Relaxed structures: Ni5GaBi

One point defect at a time was put into Ni5GaBi: Bi-on-Ni antisite (12-fold site); Ni-on-Ga antisite. The perfect cell has 28 atoms. Its lattice was held, and the atoms relaxed.

Ni5GaBi (P4/mmm), relaxed in r2SCAN (our DFT code):
{"group": "P4/mmm", "cell": {"a": 3.608, "c": 7.226}, "sites": [["Bi", "1b", 0, 0, 0.5], ["Ga", "1c", 0.5, 0.5, 0], ["Ni", "1a", 0, 0, 0], ["Ni", "4i", 0, 0.5, 0.2328]]}

Ni5GaBi (P4/mmm), relaxed in PBEsol (our DFT code):
{"group": "P4/mmm", "cell": {"a": 3.575, "c": 7.273}, "sites": [["Bi", "1b", 0, 0, 0.5], ["Ga", "1c", 0.5, 0.5, 0], ["Ni", "1a", 0, 0, 0], ["Ni", "4i", 0, 0.5, 0.2335]]}

Ni5GaBi (P4/mmm), relaxed in SOGGA (VASP):
{"group": "P4/mmm", "cell": {"a": 3.556, "c": 7.274}, "sites": [["Bi", "1b", 0, 0, 0.5], ["Ga", "1c", 0.5, 0.5, 0], ["Ni", "1a", 0, 0, 0], ["Ni", "4i", 0, 0.5, 0.2339]]}

Ni5GaBi (P4/mmm), relaxed in r2SCAN+rVV10 (our DFT code):
{"group": "P4/mmm", "cell": {"a": 3.587, "c": 7.222}, "sites": [["Bi", "1b", 0, 0, 0.5], ["Ga", "1c", 0.5, 0.5, 0], ["Ni", "1a", 0, 0, 0], ["Ni", "4i", 0, 0.5, 0.2334]]}

A neutral Bi-on-Ni antisite (12-fold site) in Ni5GaBi (P4/mmm), 28-atom cell, relaxed in r2SCAN (our DFT code):
{"group": "I4/mmm", "cell": {"a": 7.216, "c": 14.451}, "sites": [["Bi", "2a", 0, 0, 0], ["Bi", "4d", 0, 0.5, 0.25], ["Bi", "4e", 0, 0, 0.2491], ["Ga", "8h", 0.231, 0.231, 0.5], ["Ni", "2b", 0, 0, 0.5], ["Ni", "4c", 0, 0.5, 0], ["Ni", "16n", 0, 0.2496, 0.3801], ["Ni", "16n", 0, 0.2591, 0.1191]]}

A neutral Bi-on-Ni antisite (12-fold site) in Ni5GaBi (P4/mmm), 28-atom cell, relaxed in PBEsol (our DFT code):
{"group": "I4/mmm", "cell": {"a": 7.151, "c": 14.546}, "sites": [["Bi", "2a", 0, 0, 0], ["Bi", "4d", 0, 0.5, 0.25], ["Bi", "4e", 0, 0, 0.2486], ["Ga", "8h", 0.231, 0.231, 0.5], ["Ni", "2b", 0, 0, 0.5], ["Ni", "4c", 0, 0.5, 0], ["Ni", "16n", 0, 0.2492, 0.3798], ["Ni", "16n", 0, 0.2591, 0.1192]]}

A neutral Bi-on-Ni antisite (12-fold site) in Ni5GaBi (P4/mmm), 28-atom cell, relaxed in SOGGA (VASP):
{"group": "I4/mmm", "cell": {"a": 7.112, "c": 14.548}, "sites": [["Bi", "2a", 0, 0, 0], ["Bi", "4d", 0, 0.5, 0.25], ["Bi", "4e", 0, 0, 0.2486], ["Ga", "8h", 0.2312, 0.2312, 0.5], ["Ni", "2b", 0, 0, 0.5], ["Ni", "4c", 0, 0.5, 0], ["Ni", "16n", 0, 0.2491, 0.3797], ["Ni", "16n", 0, 0.2589, 0.1193]]}

A neutral Bi-on-Ni antisite (12-fold site) in Ni5GaBi (P4/mmm), 28-atom cell, relaxed in r2SCAN+rVV10 (our DFT code):
{"group": "I4/mmm", "cell": {"a": 7.174, "c": 14.443}, "sites": [["Bi", "2a", 0, 0, 0], ["Bi", "4d", 0, 0.5, 0.25], ["Bi", "4e", 0, 0, 0.249], ["Ga", "8h", 0.2311, 0.2311, 0.5], ["Ni", "2b", 0, 0, 0.5], ["Ni", "4c", 0, 0.5, 0], ["Ni", "16n", 0, 0.2495, 0.3799], ["Ni", "16n", 0, 0.2589, 0.1193]]}

A neutral Ni-on-Ga antisite in Ni5GaBi (P4/mmm), 28-atom cell, spin-polarized, relaxed in r2SCAN (our DFT code):
{"group": "I4/mmm", "cell": {"a": 7.216, "c": 14.451}, "sites": [["Bi", "8f", 0.25, 0.25, 0.25], ["Ga", "2a", 0, 0, 0], ["Ga", "4c", 0, 0.5, 0], ["Ni", "2b", 0, 0, 0.5], ["Ni", "8h", 0.2455, 0.2455, 0.5], ["Ni", "16n", 0, 0.2459, 0.3842], ["Ni", "16n", 0, 0.2506, 0.1153]]}

A neutral Ni-on-Ga antisite in Ni5GaBi (P4/mmm), 28-atom cell, spin-polarized, relaxed in PBEsol (our DFT code):
{"group": "I4/mmm", "cell": {"a": 7.151, "c": 14.546}, "sites": [["Bi", "8f", 0.25, 0.25, 0.25], ["Ga", "2b", 0, 0, 0.5], ["Ga", "4c", 0, 0.5, 0], ["Ni", "2a", 0, 0, 0], ["Ni", "8h", 0.2467, 0.2467, 0], ["Ni", "16n", 0, 0.2457, 0.1158], ["Ni", "16n", 0, 0.251, 0.3839]]}

A neutral Ni-on-Ga antisite in Ni5GaBi (P4/mmm), 28-atom cell, spin-polarized, relaxed in SOGGA (VASP):
{"group": "I4/mmm", "cell": {"a": 7.112, "c": 14.548}, "sites": [["Bi", "8f", 0.25, 0.25, 0.25], ["Ga", "2a", 0, 0, 0], ["Ga", "4c", 0, 0.5, 0], ["Ni", "2b", 0, 0, 0.5], ["Ni", "8h", 0.2467, 0.2467, 0.5], ["Ni", "16n", 0, 0.2457, 0.384], ["Ni", "16n", 0, 0.251, 0.1164]]}

A neutral Ni-on-Ga antisite in Ni5GaBi (P4/mmm), 28-atom cell, spin-polarized, relaxed in r2SCAN+rVV10 (our DFT code):
{"group": "I4/mmm", "cell": {"a": 7.174, "c": 14.443}, "sites": [["Bi", "8f", 0.25, 0.25, 0.25], ["Ga", "2a", 0, 0, 0], ["Ga", "4c", 0, 0.5, 0], ["Ni", "2b", 0, 0, 0.5], ["Ni", "8h", 0.2457, 0.2457, 0.5], ["Ni", "16n", 0, 0.246, 0.384], ["Ni", "16n", 0, 0.2507, 0.1156]]}
